Tetragonal CaPtCuGa2 from first principles

The starting structure is a calculated one from the Open Quantum Materials Database.

Our DFT code relaxed the cell in r2SCAN, with our DFT code's soft PAW datasets, plane waves to 500 eV, Gaussian smearing of 0.1 eV. That geometry also served for the hybrid HSE06 (our DFT code). A copy was also relaxed with PBEsol (our DFT code) and the machine-learned potential PET-OMat-S.

Computing times, on virtual CPUs of a shared AMD EPYC server
Method | k-points | One run
r2SCAN (our DFT code) | 7×7×3 | 42 s on 1 CPU
r2SCAN (GPAW) | 7×7×3 | not given
PBEsol (our DFT code) | 7×7×3 | 28 s on 1 CPU
r2SCAN+SOC (our DFT code) | 7×7×3 | 69 s on 2 CPUs
HSE06 (our DFT code) | 7×7×3 | 81 s on 6 CPUs
PET-OMat-S | n/a | under 1 s on 1 CPU
One run is the wall time to compute the 10-atom cell from scratch, at fixed geometry with those k-points, plus any analysis of its bands, orbitals and charges, which differs between methods.

HSE06 tends to make a metal's bands too wide and its moments too large, so a GGA is often nearer to measurement. The density of states is a broadened average over interpolated bands, and can be 20% or more from the value at the Fermi level itself.

The crystal is tetragonal (P4/nmm). Its primitive cell in extended XYZ format, in Å:
10
Lattice="4.2965 0 0 0 4.2965 0 0 0 9.9005" pbc="T T T"
Ca 2.148 0 2.415
Ca 0 2.148 7.486
Cu 0 0 0
Cu 2.148 2.148 0
Ga 0 0 4.95
Ga 2.148 2.148 4.95
Ga 2.148 0 8.773
Ga 0 2.148 1.128
Pt 2.148 0 6.304
Pt 0 2.148 3.596

Property | r2SCAN | HSE06 | PBEsol | PET-OMat-S
Formation energy (eV/atom) | −0.665 | n/a | −0.606 | −0.604
Volume per atom (Å³) | 18.28 | n/a | 18.01 | 18.85
Density of states at E_F (states/eV per atom) | 0.38 | 0.31 | 0.41 | n/a
Highest phonon at Γ (cm⁻¹) | n/a | n/a | 226 | 212

It has no band gap in r2SCAN. It has none in HSE06 either.

At 0 K, PBEsol finds it unstable, with imaginary vibration at the zone centre (down to 35i cm⁻¹).